Tetragonal HfIn2Tl from first principles

HfIn2Tl was derived from ZrIn2Al (I-4m2) by replacing Zr by Hf, then replacing Al by Tl.

r2SCAN: meta-GGA DFT (our DFT code), gave the structure
HSE06: hybrid DFT (our DFT code), relaxed for itself
PBEsol: plane-wave DFT (our DFT code), relaxed for itself
RPA@r2SCAN: random-phase approximation (VASP), at the r2SCAN geometry

Computing times, on virtual CPUs of a shared AMD EPYC server
Method | k-points | One run
r2SCAN (our DFT code) | 9×9×9 | 43 s on 1 CPU
r2SCAN (VASP) | 9×9×9 | not given
PBEsol (our DFT code) | 9×9×9 | 30 s on 1 CPU
r2SCAN+SOC (our DFT code) | 9×9×9 | 1.7 min on 1 CPU
OFR2 (VASP) | 9×9×9 | not given
HISS (our DFT code) | 7×7×7 | 46 s on 4 CPUs
HSE06 (our DFT code) | 7×7×7 | 43 s on 4 CPUs
RPA@r2SCAN (VASP) | n/a | not given
One run is the wall time to compute the 4-atom cell from scratch, at fixed geometry with those k-points, plus any analysis of its bands, orbitals and charges, which differs between methods. The RPA's time for a cell covers about twenty starts of its program, on the primitive cell and several k-meshes, which count as one run.

The RPA's numerical error is about 5 meV per atom in a crystal with a clear gap and 15 in one without, or at times three times that, so it doesn't resolve smaller differences. The Fermi velocity is from interpolated bands, which at times puts it 10 to 20% too low. HSE06 tends to make a metal's bands too wide and its moments too large, so a GGA is often nearer to measurement. The density of states is a broadened average over interpolated bands, and can be 20% or more from the value at the Fermi level itself.

Property | r2SCAN | HSE06 | PBEsol | RPA@r2SCAN
Formation energy (eV/atom) | −0.011 | −0.015 | −0.020 | 0.026
Volume per atom (Å³) | 22.64 | 22.71 | 22.12 | n/a
Bulk modulus (GPa) | n/a | 79 | 82 | n/a
Density of states at E_F (states/eV per atom) | 0.33 | 0.29 | 0.36 | n/a
Shear modulus (GPa) | n/a | 42 | 41 | n/a
Debye temperature from elasticity (K) | n/a | 227 | 224 | n/a
Highest phonon at Γ (cm⁻¹) | 149 | 152 | 150 | n/a
Mean Fermi velocity (10⁵ m/s) | 7.4 | 8.5 | 6.8 | n/a

It has no band gap in r2SCAN. It has none in HISS or HSE06 either.

At 0 K, r2SCAN finds no imaginary vibration at the zone centre.

The crystal is tetragonal (I-4m2). Its primitive cell in POSCAR format:
HfIn2Tl
1.0
0 -4.2733 0
-4.2733 0 0
2.1367 -2.1367 -4.9589
Tl Hf In
1 1 2
Direct
0.75 0.75 0.5
0 0 0
0.5 0.5 0
0.25 0.25 0.5